Relaxed structures: CoPSe

In CoPSe, a fraction x of the Se atoms was replaced by S. Every composition used one cell of 12 atoms with 4 of these sites, and the atoms and the lattice relaxed.

CoPSe (P213), relaxed in LDA+U (our DFT code):
{"group": "P2_13", "cell": {"a": 5.485}, "sites": [["Co", "4a", 0.0101, 0.0101, 0.0101], ["P", "4a", 0.1195, 0.8805, 0.3805], ["Se", "4a", 0.1217, 0.6217, 0.8783]]}

CoPSe (P213), relaxed in HSEsol (our DFT code):
{"group": "P2_13", "cell": {"a": 5.507}, "sites": [["Co", "4a", 0.0096, 0.0096, 0.0096], ["P", "4a", 0.1184, 0.8816, 0.3816], ["Se", "4a", 0.1201, 0.6201, 0.8799]]}

Co4P4Se3S (R3), relaxed in LDA+U (our DFT code):
{"group": "R3", "cell": {"a": 7.684, "c": 9.47}, "sites": [["Co", "3a", 0, 0, 0.0094], ["Co", "9b", 0, 0.5097, 0.9976], ["P", "3a", 0, 0, 0.6133], ["P", "9b", 0.0876, 0.6724, 0.7938], ["S", "3a", 0, 0, 0.3824], ["Se", "9b", 0.0048, 0.2525, 0.8736]]}

Co2P2SeS (P21), relaxed in PBEsol (VASP):
{"group": "P2_1", "cell": {"a": 5.434, "b": 5.436, "c": 5.437, "beta": 90.58}, "sites": [["Co", "2a", 0.0099, 0.0049, 0.7502], ["Co", "2a", 0.4979, 0.9926, 0.2623], ["P", "2a", 0.1154, 0.8845, 0.1378], ["P", "2a", 0.3786, 0.1212, 0.6263], ["S", "2a", 0.1178, 0.618, 0.632], ["Se", "2a", 0.3783, 0.3789, 0.128]]}

Co2P2SeS (P21), relaxed in LDA+U (our DFT code):
{"group": "P2_1", "cell": {"a": 5.401, "b": 5.402, "c": 5.404, "beta": 90.52}, "sites": [["Co", "2a", 0.009, 0.0043, 0.7496], ["Co", "2a", 0.4985, 0.9935, 0.2614], ["P", "2a", 0.1153, 0.8848, 0.138], ["P", "2a", 0.3794, 0.1207, 0.6268], ["S", "2a", 0.1171, 0.6173, 0.6325], ["Se", "2a", 0.3789, 0.3795, 0.1287]]}

Co2P2SeS (P21), relaxed in r2SCAN+rVV10 (our DFT code):
{"group": "P2_1", "cell": {"a": 5.48, "b": 5.482, "c": 5.483, "beta": 90.36}, "sites": [["Co", "2a", 0.01, 0.006, 0.7516], ["Co", "2a", 0.4965, 0.9921, 0.2623], ["P", "2a", 0.1141, 0.886, 0.1389], ["P", "2a", 0.3807, 0.1195, 0.6283], ["S", "2a", 0.116, 0.6158, 0.6339], ["Se", "2a", 0.3804, 0.3806, 0.1301]]}

Co2P2SeS (P21), relaxed in HSEsol (our DFT code):
{"group": "P2_1", "cell": {"a": 5.424, "b": 5.426, "c": 5.427, "beta": 90.38}, "sites": [["Co", "2a", 0.0086, 0.0044, 0.7501], ["Co", "2a", 0.498, 0.9937, 0.2609], ["P", "2a", 0.1145, 0.8858, 0.1387], ["P", "2a", 0.3807, 0.1197, 0.6281], ["S", "2a", 0.1157, 0.6156, 0.6342], ["Se", "2a", 0.3806, 0.3808, 0.1303]]}

Co2P2SeS (P21), relaxed in HSE06 (VASP):
{"group": "P2_1", "cell": {"a": 5.472, "b": 5.474, "c": 5.475, "beta": 90.32}, "sites": [["Co", "2a", 0.0089, 0.005, 0.7507], ["Co", "2a", 0.4974, 0.9932, 0.2612], ["P", "2a", 0.1132, 0.8871, 0.1399], ["P", "2a", 0.3817, 0.1187, 0.6292], ["S", "2a", 0.1146, 0.6144, 0.6353], ["Se", "2a", 0.3815, 0.3816, 0.1311]]}

Co4P4SeS3 (R3), relaxed in PBEsol (VASP):
{"group": "R3", "cell": {"a": 7.643, "c": 9.283}, "sites": [["Co", "3a", 0, 0, 0.002], ["Co", "9b", 0.1688, 0.8278, 0.3319], ["P", "3a", 0, 0, 0.6232], ["P", "9b", 0.0886, 0.6799, 0.7942], ["S", "9b", 0.01, 0.255, 0.8727], ["Se", "3a", 0, 0, 0.3787]]}

Co4P4SeS3 (R3), relaxed in LDA+U (our DFT code):
{"group": "R3", "cell": {"a": 7.596, "c": 9.234}, "sites": [["Co", "3a", 0, 0, 0.0015], ["Co", "9b", 0.1691, 0.8286, 0.3321], ["P", "3a", 0, 0, 0.6226], ["P", "9b", 0.0886, 0.6802, 0.7943], ["S", "9b", 0.0108, 0.2554, 0.8724], ["Se", "3a", 0, 0, 0.3794]]}

Co4P4SeS3 (R3), relaxed in HSE06 (VASP):
{"group": "R3", "cell": {"a": 7.689, "c": 9.371}, "sites": [["Co", "3a", 0, 0, 0.0022], ["Co", "9b", 0.1681, 0.8277, 0.332], ["P", "3a", 0, 0, 0.6203], ["P", "9b", 0.09, 0.6829, 0.7952], ["S", "9b", 0.0142, 0.2572, 0.8714], ["Se", "3a", 0, 0, 0.3816]]}

CoPS (P213), relaxed in LDA+U (our DFT code):
{"group": "P2_13", "cell": {"a": 5.312}, "sites": [["Co", "4a", 0.0007, 0.0007, 0.0007], ["P", "4a", 0.1161, 0.8839, 0.3839], ["S", "4a", 0.1167, 0.6167, 0.8833]]}

CoPS (P213), relaxed in r2SCAN+rVV10 (our DFT code):
{"group": "P2_13", "cell": {"a": 5.39}, "sites": [["Co", "4a", 0.0023, 0.0023, 0.0023], ["P", "4a", 0.1149, 0.8851, 0.3851], ["S", "4a", 0.1154, 0.6154, 0.8846]]}

CoPS (P213), relaxed in HSEsol (our DFT code):
{"group": "P2_13", "cell": {"a": 5.335}, "sites": [["Co", "4a", 0.001, 0.001, 0.001], ["P", "4a", 0.1152, 0.8848, 0.3848], ["S", "4a", 0.1153, 0.6153, 0.8847]]}
